Relaxed structures: ZrPd2Au

In ZrPd2Au, every Au atom was replaced by Cu, Zn or Ag. Each began in the structure of ZrPd2Au, and the atoms and the lattice relaxed within its symmetry.

ZrPd2Au (I4/mmm), relaxed in AM05 (VASP):
{"group": "I4/mmm", "cell": {"a": 4.026, "c": 8.026}, "sites": [["Au", "2b", 0, 0, 0.5], ["Pd", "4d", 0, 0.5, 0.25], ["Zr", "2a", 0, 0, 0]]}

ZrPd2Au (I4/mmm), relaxed in r2SCAN-L (VASP):
{"group": "I4/mmm", "cell": {"a": 4.088, "c": 8.154}, "sites": [["Au", "2b", 0, 0, 0.5], ["Pd", "4d", 0, 0.5, 0.25], ["Zr", "2a", 0, 0, 0]]}

ZrPd2Au (I4/mmm), relaxed in r2SCAN+SOC (our DFT code):
{"group": "I4/mmm", "cell": {"a": 4.057, "c": 8.103}, "sites": [["Au", "2b", 0, 0, 0.5], ["Pd", "4d", 0, 0.5, 0.25], ["Zr", "2a", 0, 0, 0]]}

ZrPd2Cu (I4/mmm), relaxed in AM05 (VASP):
{"group": "I4/mmm", "cell": {"a": 3.943, "c": 7.787}, "sites": [["Cu", "2b", 0, 0, 0.5], ["Pd", "4d", 0, 0.5, 0.25], ["Zr", "2a", 0, 0, 0]]}

ZrPd2Cu (I4/mmm), relaxed in r2SCAN+SOC (our DFT code):
{"group": "I4/mmm", "cell": {"a": 3.978, "c": 7.834}, "sites": [["Cu", "2b", 0, 0, 0.5], ["Pd", "4d", 0, 0.5, 0.25], ["Zr", "2a", 0, 0, 0]]}

ZrPd2Cu (I4/mmm), relaxed in HISS (our DFT code):
{"group": "I4/mmm", "cell": {"a": 3.984, "c": 7.8}, "sites": [["Cu", "2b", 0, 0, 0.5], ["Pd", "4d", 0, 0.5, 0.25], ["Zr", "2a", 0, 0, 0]]}

ZrPd2Cu (I4/mmm), relaxed in HSE06 (our DFT code):
{"group": "I4/mmm", "cell": {"a": 3.983, "c": 7.826}, "sites": [["Cu", "2b", 0, 0, 0.5], ["Pd", "4d", 0, 0.5, 0.25], ["Zr", "2a", 0, 0, 0]]}

ZrPd2Cu (I4/mmm), relaxed in LDA (SIESTA):
{"group": "I4/mmm", "cell": {"a": 3.905, "c": 7.73}, "sites": [["Cu", "2b", 0, 0, 0.5], ["Pd", "4d", 0, 0.5, 0.25], ["Zr", "2a", 0, 0, 0]]}

ZrPd2Zn (I4/mmm), relaxed in PBEsol (our DFT code):
{"group": "I4/mmm", "cell": {"a": 4.029, "c": 7.727}, "sites": [["Pd", "4d", 0, 0.5, 0.25], ["Zn", "2b", 0, 0, 0.5], ["Zr", "2a", 0, 0, 0]]}

ZrPd2Zn (I4/mmm), relaxed in AM05 (VASP):
{"group": "I4/mmm", "cell": {"a": 4.027, "c": 7.727}, "sites": [["Pd", "4d", 0, 0.5, 0.25], ["Zn", "2b", 0, 0, 0.5], ["Zr", "2a", 0, 0, 0]]}

ZrPd2Zn (I4/mmm), relaxed in r2SCAN+SOC (our DFT code):
{"group": "I4/mmm", "cell": {"a": 4.07, "c": 7.745}, "sites": [["Pd", "4d", 0, 0.5, 0.25], ["Zn", "2b", 0, 0, 0.5], ["Zr", "2a", 0, 0, 0]]}

ZrPd2Zn (I4/mmm), relaxed in HISS (our DFT code):
{"group": "I4/mmm", "cell": {"a": 4.087, "c": 7.67}, "sites": [["Pd", "4d", 0, 0.5, 0.25], ["Zn", "2b", 0, 0, 0.5], ["Zr", "2a", 0, 0, 0]]}

ZrPd2Zn (I4/mmm), relaxed in HSE06 (our DFT code):
{"group": "I4/mmm", "cell": {"a": 4.091, "c": 7.692}, "sites": [["Pd", "4d", 0, 0.5, 0.25], ["Zn", "2b", 0, 0, 0.5], ["Zr", "2a", 0, 0, 0]]}

ZrPd2Zn (I4/mmm), relaxed in LDA (SIESTA):
{"group": "I4/mmm", "cell": {"a": 4.003, "c": 7.621}, "sites": [["Pd", "4d", 0, 0.5, 0.25], ["Zn", "2b", 0, 0, 0.5], ["Zr", "2a", 0, 0, 0]]}

ZrPd2Ag (I4/mmm), relaxed in PBEsol (our DFT code):
{"group": "I4/mmm", "cell": {"a": 4.061, "c": 7.896}, "sites": [["Ag", "2b", 0, 0, 0.5], ["Pd", "4d", 0, 0.5, 0.25], ["Zr", "2a", 0, 0, 0]]}

ZrPd2Ag (I4/mmm), relaxed in AM05 (VASP):
{"group": "I4/mmm", "cell": {"a": 4.058, "c": 7.887}, "sites": [["Ag", "2b", 0, 0, 0.5], ["Pd", "4d", 0, 0.5, 0.25], ["Zr", "2a", 0, 0, 0]]}

ZrPd2Ag (I4/mmm), relaxed in r2SCAN-L (VASP):
{"group": "I4/mmm", "cell": {"a": 4.131, "c": 7.967}, "sites": [["Ag", "2b", 0, 0, 0.5], ["Pd", "4d", 0, 0.5, 0.25], ["Zr", "2a", 0, 0, 0]]}

ZrPd2Ag (I4/mmm), relaxed in r2SCAN+SOC (our DFT code):
{"group": "I4/mmm", "cell": {"a": 4.103, "c": 7.927}, "sites": [["Ag", "2b", 0, 0, 0.5], ["Pd", "4d", 0, 0.5, 0.25], ["Zr", "2a", 0, 0, 0]]}

ZrPd2Ag (I4/mmm), relaxed in HISS (our DFT code):
{"group": "I4/mmm", "cell": {"a": 4.1, "c": 7.914}, "sites": [["Ag", "2b", 0, 0, 0.5], ["Pd", "4d", 0, 0.5, 0.25], ["Zr", "2a", 0, 0, 0]]}

ZrPd2Ag (I4/mmm), relaxed in HSE06 (our DFT code):
{"group": "I4/mmm", "cell": {"a": 4.098, "c": 7.94}, "sites": [["Ag", "2b", 0, 0, 0.5], ["Pd", "4d", 0, 0.5, 0.25], ["Zr", "2a", 0, 0, 0]]}

ZrPd2Ag (I4/mmm), relaxed in LDA (SIESTA):
{"group": "I4/mmm", "cell": {"a": 4.029, "c": 7.817}, "sites": [["Ag", "2b", 0, 0, 0.5], ["Pd", "4d", 0, 0.5, 0.25], ["Zr", "2a", 0, 0, 0]]}

ZrPd2Cu (I4/mmm), held on the lattice of ZrPd2Au, relaxed in r2SCAN (our DFT code):
{"group": "I4/mmm", "cell": {"a": 4.062, "c": 8.103}, "sites": [["Cu", "2b", 0, 0, 0.5], ["Pd", "4d", 0, 0.5, 0.25], ["Zr", "2a", 0, 0, 0]]}

ZrPd2Cu (I4/mmm), held on the lattice of ZrPd2Au, relaxed in PBEsol (our DFT code):
{"group": "I4/mmm", "cell": {"a": 4.031, "c": 8.037}, "sites": [["Cu", "2b", 0, 0, 0.5], ["Pd", "4d", 0, 0.5, 0.25], ["Zr", "2a", 0, 0, 0]]}

ZrPd2Cu (I4/mmm), held on the lattice of ZrPd2Au, relaxed in AM05 (VASP):
{"group": "I4/mmm", "cell": {"a": 4.026, "c": 8.026}, "sites": [["Cu", "2b", 0, 0, 0.5], ["Pd", "4d", 0, 0.5, 0.25], ["Zr", "2a", 0, 0, 0]]}

ZrPd2Cu (I4/mmm), held on the lattice of ZrPd2Au, relaxed in r2SCAN+SOC (our DFT code):
{"group": "I4/mmm", "cell": {"a": 4.057, "c": 8.103}, "sites": [["Cu", "2b", 0, 0, 0.5], ["Pd", "4d", 0, 0.5, 0.25], ["Zr", "2a", 0, 0, 0]]}

ZrPd2Cu (I4/mmm), held on the lattice of ZrPd2Au, relaxed in HISS (our DFT code):
{"group": "I4/mmm", "cell": {"a": 4.054, "c": 8.074}, "sites": [["Cu", "2b", 0, 0, 0.5], ["Pd", "4d", 0, 0.5, 0.25], ["Zr", "2a", 0, 0, 0]]}

ZrPd2Cu (I4/mmm), held on the lattice of ZrPd2Au, relaxed in HSE06 (our DFT code):
{"group": "I4/mmm", "cell": {"a": 4.056, "c": 8.094}, "sites": [["Cu", "2b", 0, 0, 0.5], ["Pd", "4d", 0, 0.5, 0.25], ["Zr", "2a", 0, 0, 0]]}

ZrPd2Cu (I4/mmm), held on the lattice of ZrPd2Au, relaxed in LDA (SIESTA):
{"group": "I4/mmm", "cell": {"a": 3.998, "c": 7.963}, "sites": [["Cu", "2b", 0, 0, 0.5], ["Pd", "4d", 0, 0.5, 0.25], ["Zr", "2a", 0, 0, 0]]}
